Relaxed structures: CsCdBr3

Films of CsCdBr3 with (10-10) faces were cut to different thicknesses. Each has the bulk's composition, and bare surfaces. The in-plane lattice was held at the bulk's, and all atoms relaxed.

The (10-10) surface of CsCdBr3 (P63/mmc), 6.6 Å film, relaxed in r2SCAN (VASP):
10
Lattice="7.7548 0 0 0 6.7643 0 0 0 17.4086" pbc="T T F"
Br 3.877 5.073 6.522
Cs 0 5.073 6.795
Br 1.94 1.691 7.548
Br 5.815 1.691 7.548
Cd 3.877 0 8.704
Cd 3.877 3.382 8.704
Br 1.94 5.073 9.86
Br 5.815 5.073 9.86
Cs 0 1.691 10.614
Br 3.877 1.691 10.886

The (10-10) surface of CsCdBr3 (P63/mmc), 6.6 Å film, relaxed in PBEsol (GPAW):
10
Lattice="7.6207 0 0 0 6.6969 0 0 0 17.4086" pbc="T T F"
Br 3.81 5.023 6.546
Cs 0 5.023 6.852
Br 1.895 1.674 7.554
Br 5.726 1.674 7.554
Cd 3.81 0 8.704
Cd 3.81 3.348 8.704
Br 1.895 5.023 9.855
Br 5.726 5.023 9.855
Cs 0 1.674 10.557
Br 3.81 1.674 10.863

The (10-10) surface of CsCdBr3 (P63/mmc), 6.6 Å film, relaxed in PBE (CP2K):
10
Lattice="7.9154 0 0 0 6.9285 0 0 0 17.4086" pbc="T T F"
Br 3.958 5.196 6.521
Cs 0 5.196 6.768
Br 2.005 1.732 7.554
Br 5.91 1.732 7.554
Cd 3.958 0 8.704
Cd 3.958 3.464 8.704
Br 2.005 5.196 9.855
Br 5.91 5.196 9.855
Cs 0 1.732 10.641
Br 3.958 1.732 10.888

The (10-10) surface of CsCdBr3 (P63/mmc), 13.2 Å film, relaxed in r2SCAN (VASP):
20
Lattice="7.7548 0 0 0 6.7643 0 0 0 24.0067" pbc="T T F"
Br 3.877 5.073 6.412
Cs 0 5.073 6.757
Br 1.912 1.691 7.521
Br 5.843 1.691 7.521
Cd 3.877 0.014 8.584
Cd 3.877 3.368 8.584
Br 1.98 5.073 9.784
Br 5.775 5.073 9.784
Br 3.877 1.691 10.817
Cs 0 1.691 10.891
Cs 3.877 5.073 13.116
Br 0 5.073 13.19
Br 1.897 1.691 14.223
Br 5.857 1.691 14.223
Cd 0 3.396 15.423
Cd 0 6.75 15.423
Br 1.965 5.073 16.485
Br 5.789 5.073 16.485
Cs 3.877 1.691 17.25
Br 0 1.691 17.595

The (10-10) surface of CsCdBr3 (P63/mmc), 13.2 Å film, relaxed in PBEsol (GPAW):
20
Lattice="7.6207 0 0 0 6.6969 0 0 0 24.0067" pbc="T T F"
Br 3.81 5.023 6.491
Cs 0 5.023 6.871
Br 1.861 1.674 7.591
Br 5.76 1.674 7.591
Cd 3.81 0.016 8.638
Cd 3.81 3.333 8.638
Br 1.937 5.023 9.836
Br 5.684 5.023 9.836
Br 3.81 1.674 10.85
Cs 0 1.674 10.903
Cs 3.81 5.023 13.104
Br 0 5.023 13.157
Br 1.873 1.674 14.171
Br 5.747 1.674 14.171
Cd 0 3.364 15.368
Cd 0 6.681 15.368
Br 1.95 5.023 16.416
Br 5.671 5.023 16.416
Cs 3.81 1.674 17.136
Br 0 1.674 17.516

The (10-10) surface of CsCdBr3 (P63/mmc), 13.2 Å film, relaxed in PBE (CP2K):
20
Lattice="7.9154 0 0 0 6.9285 0 0 0 24.0067" pbc="T T F"
Br 3.958 5.196 6.342
Cs 0 5.196 6.672
Br 1.978 1.732 7.458
Br 5.937 1.732 7.458
Cd 3.958 0.018 8.513
Cd 3.958 3.446 8.513
Br 2.052 5.196 9.717
Br 5.863 5.196 9.717
Br 3.958 1.732 10.755
Cs 0 1.732 10.876
Cs 3.958 5.196 13.131
Br 0 5.196 13.252
Br 1.905 1.732 14.29
Br 6.01 1.732 14.29
Cd 0 3.482 15.494
Cd 0 6.911 15.494
Br 1.979 5.196 16.548
Br 5.936 5.196 16.548
Cs 3.958 1.732 17.335
Br 0 1.732 17.665

The (10-10) surface of CsCdBr3 (P63/mmc), 19.8 Å film, relaxed in r2SCAN (VASP):
30
Lattice="7.7548 0 0 0 6.7643 0 0 0 30.6048" pbc="T T F"
Br 3.877 5.073 6.337
Cs 0 5.073 6.687
Br 1.911 1.691 7.451
Br 5.844 1.691 7.451
Cd 3.877 0.014 8.509
Cd 3.877 3.368 8.509
Br 1.982 5.073 9.711
Br 5.772 5.073 9.711
Br 3.877 1.691 10.746
Cs 0 1.691 10.83
Br 0 5.073 13.082
Cs 3.877 5.073 13.061
Br 1.925 1.691 14.188
Br 5.83 1.691 14.188
Cd 0 0 15.302
Cd 0 3.382 15.302
Br 1.925 5.073 16.417
Br 5.83 5.073 16.417
Br 0 1.691 17.523
Cs 3.877 1.691 17.544
Cs 0 5.073 19.775
Br 3.877 5.073 19.859
Br 1.982 1.691 20.894
Br 5.772 1.691 20.894
Cd 3.877 3.397 22.096
Cd 3.877 6.75 22.096
Br 1.911 5.073 23.153
Br 5.844 5.073 23.153
Cs 0 1.691 23.918
Br 3.877 1.691 24.268

The (10-10) surface of CsCdBr3 (P63/mmc), 19.8 Å film, relaxed in PBEsol (GPAW):
30
Lattice="7.6207 0 0 0 6.6969 0 0 0 30.6048" pbc="T T F"
Br 3.81 5.023 6.484
Cs 0 5.023 6.865
Br 1.86 1.674 7.587
Br 5.761 1.674 7.587
Cd 3.81 0.016 8.632
Cd 3.81 3.332 8.632
Br 1.939 5.023 9.829
Br 5.682 5.023 9.829
Br 3.81 1.674 10.846
Cs 0 1.674 10.908
Br 0 5.023 13.105
Cs 3.81 5.023 13.105
Br 1.905 1.674 14.198
Br 5.716 1.674 14.198
Cd 0 0 15.302
Cd 0 3.348 15.302
Br 1.905 5.023 16.407
Br 5.716 5.023 16.407
Br 0 1.674 17.499
Cs 3.81 1.674 17.499
Cs 0 5.023 19.697
Br 3.81 5.023 19.759
Br 1.939 1.674 20.776
Br 5.682 1.674 20.776
Cd 3.81 3.364 21.973
Cd 3.81 6.681 21.973
Br 1.86 5.023 23.018
Br 5.761 5.023 23.018
Cs 0 1.674 23.74
Br 3.81 1.674 24.121

The (10-10) surface of CsCdBr3 (P63/mmc), 19.8 Å film, relaxed in PBE (CP2K):
30
Lattice="7.9154 0 0 0 6.9285 0 0 0 30.6048" pbc="T T F"
Br 3.958 5.196 6.228
Cs 0 5.196 6.558
Br 1.98 1.732 7.345
Br 5.936 1.732 7.345
Cd 3.958 0.018 8.399
Cd 3.958 3.446 8.399
Br 2.055 5.196 9.602
Br 5.86 5.196 9.602
Br 3.958 1.732 10.642
Cs 0 1.732 10.757
Cs 3.958 5.196 13.022
Br 0 5.196 13.077
Br 1.929 1.732 14.187
Br 5.986 1.732 14.187
Cd 0 0 15.302
Cd 0 3.464 15.302
Br 1.929 5.196 16.418
Br 5.986 5.196 16.418
Br 0 1.732 17.528
Cs 3.958 1.732 17.582
Cs 0 5.196 19.848
Br 3.958 5.196 19.963
Br 2.055 1.732 21.003
Br 5.86 1.732 21.003
Cd 3.958 3.482 22.206
Cd 3.958 6.911 22.206
Br 1.98 5.196 23.259
Br 5.936 5.196 23.259
Cs 0 1.732 24.047
Br 3.958 1.732 24.377
